Relaxed structures: HgO

In HgO, one Hg atom in 18 was replaced by Ag or Au. All runs used one cell of 36 atoms, in which the atoms and the lattice relaxed.

Ag substituting for Hg in HgO (C2/c), 1 in 18, spin-polarized, relaxed in r2SCAN+D3(BJ):
{"group": "P-1", "cell": {"a": 8.7, "b": 8.828, "c": 9.377, "alpha": 64.05, "beta": 63.09, "gamma": 82.7}, "sites": [["Ag", "1c", 0, 0.5, 0], ["Hg", "1b", 0, 0, 0.5], ["Hg", "2i", 0.105, 0.6081, 0.559], ["Hg", "2i", 0.1131, 0.1104, 0.0564], ["Hg", "2i", 0.2251, 0.2241, 0.6067], ["Hg", "2i", 0.2271, 0.723, 0.1078], ["Hg", "2i", 0.3148, 0.8331, 0.6695], ["Hg", "2i", 0.3357, 0.3313, 0.1642], ["Hg", "2i", 0.4234, 0.4435, 0.7295], ["Hg", "2i", 0.4442, 0.9377, 0.2252], ["O", "2i", 0.0331, 0.2654, 0.1791], ["O", "2i", 0.088, 0.8397, 0.3819], ["O", "2i", 0.1207, 0.3748, 0.7346], ["O", "2i", 0.2024, 0.954, 0.9323], ["O", "2i", 0.26, 0.4934, 0.2793], ["O", "2i", 0.2876, 0.5895, 0.8599], ["O", "2i", 0.3308, 0.0717, 0.4807], ["O", "2i", 0.4299, 0.1709, 0.0472], ["O", "2i", 0.4556, 0.7023, 0.4021]]}

Ag substituting for Hg in HgO (C2/c), 1 in 18, spin-polarized, relaxed in rVV10 (doubtful: it relaxed to a cell whose proportions differ from the given one's by over 8%):
{"group": "P-1", "cell": {"a": 8.773, "b": 8.998, "c": 9.566, "alpha": 63.97, "beta": 63.37, "gamma": 82.96}, "sites": [["Ag", "1c", 0, 0.5, 0], ["Hg", "1b", 0, 0, 0.5], ["Hg", "2i", 0.1059, 0.6085, 0.5582], ["Hg", "2i", 0.112, 0.1109, 0.0558], ["Hg", "2i", 0.2256, 0.2245, 0.6058], ["Hg", "2i", 0.2266, 0.7231, 0.1078], ["Hg", "2i", 0.318, 0.8335, 0.6687], ["Hg", "2i", 0.3349, 0.3317, 0.164], ["Hg", "2i", 0.4259, 0.4435, 0.7291], ["Hg", "2i", 0.4443, 0.9387, 0.2249], ["O", "2i", 0.0305, 0.2649, 0.18], ["O", "2i", 0.089, 0.841, 0.3802], ["O", "2i", 0.1201, 0.374, 0.7352], ["O", "2i", 0.2031, 0.9554, 0.9305], ["O", "2i", 0.26, 0.4925, 0.2808], ["O", "2i", 0.2897, 0.5886, 0.8615], ["O", "2i", 0.3324, 0.073, 0.4784], ["O", "2i", 0.4309, 0.1727, 0.0451], ["O", "2i", 0.4552, 0.7025, 0.4036]]}

Au substituting for Hg in HgO (C2/c), 1 in 18, relaxed in r2SCAN+D3(BJ):
{"group": "P-1", "cell": {"a": 8.597, "b": 8.944, "c": 9.413, "alpha": 62.76, "beta": 63.63, "gamma": 82.9}, "sites": [["Au", "1c", 0, 0.5, 0], ["Hg", "1b", 0, 0, 0.5], ["Hg", "2i", 0.105, 0.6084, 0.5546], ["Hg", "2i", 0.1139, 0.1149, 0.0463], ["Hg", "2i", 0.2285, 0.7235, 0.1068], ["Hg", "2i", 0.2321, 0.2261, 0.5956], ["Hg", "2i", 0.3174, 0.8334, 0.6653], ["Hg", "2i", 0.3413, 0.3335, 0.158], ["Hg", "2i", 0.4223, 0.4403, 0.7274], ["Hg", "2i", 0.4416, 0.9394, 0.2253], ["O", "2i", 0.0346, 0.2718, 0.1663], ["O", "2i", 0.0842, 0.8454, 0.3823], ["O", "2i", 0.1221, 0.3704, 0.7257], ["O", "2i", 0.2008, 0.9557, 0.9299], ["O", "2i", 0.2649, 0.5793, 0.8641], ["O", "2i", 0.2746, 0.4933, 0.2718], ["O", "2i", 0.342, 0.0777, 0.4695], ["O", "2i", 0.4254, 0.1741, 0.0431], ["O", "2i", 0.4512, 0.702, 0.4078]]}

Au substituting for Hg in HgO (C2/c), 1 in 18, relaxed in rVV10 (doubtful: it relaxed to a cell whose proportions differ from the given one's by over 8%):
{"group": "P-1", "cell": {"a": 8.658, "b": 9.125, "c": 9.611, "alpha": 62.73, "beta": 63.77, "gamma": 83.16}, "sites": [["Au", "1c", 0, 0.5, 0], ["Hg", "1b", 0, 0, 0.5], ["Hg", "2i", 0.1056, 0.609, 0.555], ["Hg", "2i", 0.1125, 0.1143, 0.0472], ["Hg", "2i", 0.229, 0.7228, 0.1081], ["Hg", "2i", 0.2313, 0.2268, 0.5965], ["Hg", "2i", 0.3206, 0.8339, 0.6662], ["Hg", "2i", 0.34, 0.3327, 0.1593], ["Hg", "2i", 0.4241, 0.44, 0.7277], ["Hg", "2i", 0.4418, 0.9398, 0.2259], ["O", "2i", 0.0296, 0.2712, 0.1683], ["O", "2i", 0.0847, 0.8465, 0.381], ["O", "2i", 0.1202, 0.3701, 0.7285], ["O", "2i", 0.2022, 0.9558, 0.929], ["O", "2i", 0.2665, 0.5774, 0.8694], ["O", "2i", 0.2771, 0.492, 0.2739], ["O", "2i", 0.3433, 0.08, 0.4679], ["O", "2i", 0.4242, 0.1747, 0.0425], ["O", "2i", 0.4514, 0.702, 0.41]]}
